Relaxed structures: ZnGeO3

A uniaxial stress strained ZnGeO3 along [1-100]. Positive strain is tensile. Indices refer to the conventional cell of the ordered crystal (R-3). The atoms and the rest of the lattice relaxed, so that the only stress is the imposed one.

ZnGeO3 (R-3), -2% uniaxial strain along [1-100], relaxed in PBE (VASP):
{"group": "P-1", "cell": {"a": 4.979, "b": 4.986, "c": 5.502, "alpha": 92.0, "beta": 115.74, "gamma": 118.51}, "sites": [["Ge", "2i", 0.3124, 0.159, 0.4704], ["O", "2i", 0.1616, 0.9515, 0.7245], ["O", "2i", 0.2298, 0.785, 0.2681], ["O", "2i", 0.4891, 0.4344, 0.2718], ["Zn", "2i", 0.254, 0.6329, 0.8947]]}

ZnGeO3 (R-3), -1% uniaxial strain along [1-100], relaxed in PBE (VASP):
{"group": "P-1", "cell": {"a": 5.013, "b": 5.014, "c": 5.511, "alpha": 90.86, "beta": 116.56, "gamma": 119.27}, "sites": [["Ge", "2i", 0.3124, 0.1575, 0.4695], ["O", "2i", 0.1648, 0.9521, 0.7268], ["O", "2i", 0.2272, 0.7857, 0.2698], ["O", "2i", 0.487, 0.4374, 0.2712], ["Zn", "2i", 0.2587, 0.6314, 0.8949]]}

ZnGeO3 (R-3), +1% uniaxial strain along [1-100], relaxed in PBE (VASP):
{"group": "P-1", "cell": {"a": 5.021, "b": 5.077, "c": 5.5, "alpha": 116.85, "beta": 90.36, "gamma": 119.62}, "sites": [["Ge", "2i", 0.1555, 0.3112, 0.4694], ["O", "2i", 0.0441, 0.485, 0.2691], ["O", "2i", 0.2147, 0.1631, 0.7271], ["O", "2i", 0.4401, 0.228, 0.2719], ["Zn", "2i", 0.3679, 0.7431, 0.1077]]}

ZnGeO3 (R-3), +2% uniaxial strain along [1-100], relaxed in PBE (VASP):
{"group": "P-1", "cell": {"a": 4.996, "b": 5.105, "c": 5.483, "alpha": 116.33, "beta": 91.12, "gamma": 119.18}, "sites": [["Ge", "2i", 0.1552, 0.3101, 0.4703], ["O", "2i", 0.0399, 0.4842, 0.2668], ["O", "2i", 0.2161, 0.158, 0.7255], ["O", "2i", 0.4396, 0.2311, 0.2736], ["Zn", "2i", 0.3652, 0.7495, 0.1103]]}

ZnGeO3 (R-3), +2% uniaxial strain along [1-100], other dimensions held, relaxed in PBE (VASP):
{"group": "P-1", "cell": {"a": 5.045, "b": 5.121, "c": 5.532, "alpha": 62.72, "beta": 62.87, "gamma": 60.49}, "sites": [["Ge", "2i", 0.1555, 0.1584, 0.5302], ["O", "2i", 0.0454, 0.7863, 0.7289], ["O", "2i", 0.2148, 0.5611, 0.2728], ["O", "2i", 0.4391, 0.0458, 0.7284], ["Zn", "2i", 0.3683, 0.3686, 0.889]]}
